Relaxed structures: HfO2

The amount of Nb in HfO2 was varied, by putting it in place of one Hf atom in cells of 24 and 12 atoms. In each cell the atoms and the lattice relaxed.

Nb substituting for Hf in HfO2 (P21/c), 12.5% Nb, spin-polarized, relaxed in PBE (VASP):
24
Lattice="4.2253 -0.0189 5.2298 -5.1464 5.1905 0.0164 -5.117 -5.1614 0.0301" pbc="T T T"
O -7.447 1.341 0.143
O -2.333 1.337 0.122
O -5.615 -0.889 0.801
O -0.485 -0.875 0.803
Hf -9.024 0.239 1.132
Hf -3.906 0.228 1.112
Hf -1.68 -2.364 1.548
Hf -1.691 2.812 1.542
O -5.073 -3.446 1.881
O -5.116 1.7 1.854
O -3.265 -1.254 2.518
O -3.25 3.922 2.519
O -2.764 -3.906 2.753
O -2.774 1.258 2.751
O -0.908 -1.684 3.411
O -0.907 3.501 3.419
Nb -4.366 -2.834 3.731
Hf -4.361 2.372 3.731
Hf -2.16 -0.255 4.158
Hf 3.002 -0.232 4.15
O -5.573 0.931 4.502
O -0.419 0.89 4.453
O 1.418 -1.343 5.127
O -3.761 -1.325 5.155

Nb substituting for Hf in HfO2 (P21/c), 25% Nb, spin-polarized, relaxed in PBE (VASP):
12
Lattice="5.1208 -0.0286 -0.0376 -0.0291 5.1664 -0.0137 -0.919 -0.0087 5.2484" pbc="T T T"
O 2.804 1.304 0.079
O 4.596 4.262 0.745
Hf 1.234 0.202 1.082
Hf 3.415 2.781 1.506
O 0.033 1.709 1.84
O 1.848 3.887 2.478
O 2.348 1.236 2.706
O 4.209 3.467 3.374
Nb 0.736 2.318 3.687
Hf 2.93 4.89 4.114
O -0.439 0.904 4.459
O 1.322 3.816 5.111
